Relaxed structures: PdTe

In PdTe, one Pd atom in 16 was replaced by Na, Nb or Ta. All runs used one cell of 32 atoms, in which the atoms and the lattice relaxed.

Na substituting for Pd in PdTe (P63/mmc), 1 in 16, relaxed in r2SCAN:
{"group": "P-3m1", "cell": {"a": 8.383, "c": 11.615}, "sites": [["Na", "1a", 0, 0, 0], ["Pd", "1b", 0, 0, 0.5], ["Pd", "2c", 0, 0, 0.2489], ["Pd", "3e", 0, 0.5, 0], ["Pd", "3f", 0, 0.5, 0.5], ["Pd", "6i", 0.001, 0.5005, 0.7467], ["Te", "2d", "1/3", "2/3", 0.3923], ["Te", "2d", "1/3", "2/3", 0.8813], ["Te", "6i", 0.1667, 0.3334, 0.6286], ["Te", "6i", 0.1734, 0.3467, 0.1366]]}

Na substituting for Pd in PdTe (P63/mmc), 1 in 16, relaxed in PBEsol:
{"group": "P-3m1", "cell": {"a": 8.336, "c": 11.343}, "sites": [["Na", "1a", 0, 0, 0], ["Pd", "1b", 0, 0, 0.5], ["Pd", "2c", 0, 0, 0.2486], ["Pd", "3e", 0, 0.5, 0], ["Pd", "3f", 0, 0.5, 0.5], ["Pd", "6i", 0.0008, 0.5004, 0.7471], ["Te", "2d", "1/3", "2/3", 0.3894], ["Te", "2d", "1/3", "2/3", 0.8791], ["Te", "6i", 0.1666, 0.3332, 0.6275], ["Te", "6i", 0.1733, 0.3466, 0.1362]]}

Nb substituting for Pd in PdTe (P63/mmc), 1 in 16, relaxed in r2SCAN:
{"group": "P-3m1", "cell": {"a": 8.386, "c": 11.522}, "sites": [["Nb", "1a", 0, 0, 0], ["Pd", "1b", 0, 0, 0.5], ["Pd", "2c", 0, 0, 0.2523], ["Pd", "3e", 0, 0.5, 0], ["Pd", "3f", 0, 0.5, 0.5], ["Pd", "6i", 0.0107, 0.5053, 0.7507], ["Te", "2d", "1/3", "2/3", 0.3814], ["Te", "2d", "1/3", "2/3", 0.8813], ["Te", "6i", 0.1658, 0.3316, 0.128], ["Te", "6i", 0.1679, 0.3358, 0.6225]]}

Nb substituting for Pd in PdTe (P63/mmc), 1 in 16, relaxed in PBEsol:
{"group": "P-3m1", "cell": {"a": 8.341, "c": 11.254}, "sites": [["Nb", "1a", 0, 0, 0], ["Pd", "1b", 0, 0, 0.5], ["Pd", "2c", 0, 0, 0.2519], ["Pd", "3e", 0, 0.5, 0], ["Pd", "3f", 0, 0.5, 0.5], ["Pd", "6i", 0.0077, 0.5038, 0.7507], ["Te", "2d", "1/3", "2/3", 0.3808], ["Te", "2d", "1/3", "2/3", 0.8804], ["Te", "6i", 0.1665, 0.333, 0.128], ["Te", "6i", 0.1676, 0.3352, 0.6225]]}

Ta substituting for Pd in PdTe (P63/mmc), 1 in 16, relaxed in r2SCAN:
{"group": "P-3m1", "cell": {"a": 8.401, "c": 11.485}, "sites": [["Pd", "1b", 0, 0, 0.5], ["Pd", "2c", 0, 0, 0.25], ["Pd", "3e", 0, 0.5, 0], ["Pd", "3f", 0, 0.5, 0.5], ["Pd", "6i", 0.0118, 0.5059, 0.7508], ["Ta", "1a", 0, 0, 0], ["Te", "2d", "1/3", "2/3", 0.381], ["Te", "2d", "1/3", "2/3", 0.8803], ["Te", "6i", 0.1659, 0.3317, 0.1266], ["Te", "6i", 0.1677, 0.3353, 0.6221]]}

Ta substituting for Pd in PdTe (P63/mmc), 1 in 16, relaxed in PBEsol:
{"group": "P-3m1", "cell": {"a": 8.355, "c": 11.224}, "sites": [["Pd", "1b", 0, 0, 0.5], ["Pd", "2c", 0, 0, 0.2499], ["Pd", "3e", 0, 0.5, 0], ["Pd", "3f", 0, 0.5, 0.5], ["Pd", "6i", 0.0086, 0.5043, 0.7507], ["Ta", "1a", 0, 0, 0], ["Te", "2d", "1/3", "2/3", 0.3808], ["Te", "2d", "1/3", "2/3", 0.8795], ["Te", "6i", 0.1668, 0.3336, 0.1269], ["Te", "6i", 0.1675, 0.3349, 0.6223]]}
